Hexagonal Nb3Cr from first principles

Nb3Cr was derived from V3Cr (Immm) by replacing V by Nb, then relaxing it anew from a structure of space group P63/mmc.

We optimised the atoms and lattice with plane-wave r2SCAN in our DFT code, keeping the symmetry. For comparison we relaxed it with the hybrid HSE06 (our DFT code) and PBEsol (our DFT code).

Computing times, on virtual CPUs of a shared AMD EPYC server
Method | k-points | One run
r2SCAN (our DFT code) | 7×7×2 | 96 s on 2 CPUs
r2SCAN (VASP) | 7×7×2 | not given
PBEsol (our DFT code) | 7×7×2 | 55 s on 1 CPU
r2SCAN (our DFT code, second run) | 7×7×2 | 52 s on 2 CPUs
r2SCAN-L (VASP) | 7×7×2 | not given
HSE06 (our DFT code) | 7×7×2 | 70 s on 16 CPUs
One run is the wall time to compute the 24-atom cell from scratch, at fixed geometry with those k-points, plus any analysis of its bands, orbitals and charges, which differs between methods.

The properties listed below are for a state with no moment on Cr. HSE06 tends to make a metal's bands too wide and its moments too large, so a GGA is often nearer to measurement. The density of states is a broadened average over interpolated bands, and can be 20% or more from the value at the Fermi level itself.

The crystal is hexagonal (P63/mmc). Its primitive cell in extended XYZ format, in Å:
24
Lattice="5.2675 0 0 -2.6338 4.5618 0 0 0 16.8842" pbc="T T T"
Nb 0 0 1.425
Nb 0 0 15.459
Nb 0 0 9.867
Nb 0 0 7.017
Nb 0 3.041 1.894
Nb 2.634 1.521 14.99
Nb 2.634 1.521 10.336
Nb 0 3.041 6.548
Nb 0 3.041 10.875
Nb 2.634 1.521 6.009
Nb 2.634 1.521 2.433
Nb 0 3.041 14.451
Nb 0 1.495 4.221
Nb 2.634 3.066 12.663
Nb 3.973 0.748 12.663
Nb -1.339 3.814 4.221
Nb 1.339 3.814 4.221
Nb 1.295 0.748 12.663
Cr 2.634 0 0
Cr 1.317 2.281 8.442
Cr -1.317 2.281 0
Cr 2.634 0 8.442
Cr 1.317 2.281 0
Cr -1.317 2.281 8.442

Property | r2SCAN | HSE06 | PBEsol
Formation energy (eV/atom) | 0.200 | 0.384 | 0.145
Volume per atom (Å³) | 16.90 | 16.69 | 16.50
Bulk modulus (GPa) | n/a | n/a | 194
Density of states within 0.4 eV of E_F (states/eV per atom) | 0.80 | 0.54 | 0.89

It has no band gap in r2SCAN, and the states at the Fermi level are mainly Nb d and Cr d. It has none in HSE06 either.

At 0 K, PBEsol finds no imaginary vibration at the zone centre. In r2SCAN another structure, of space group P4/mmm, lies 74 meV/atom lower.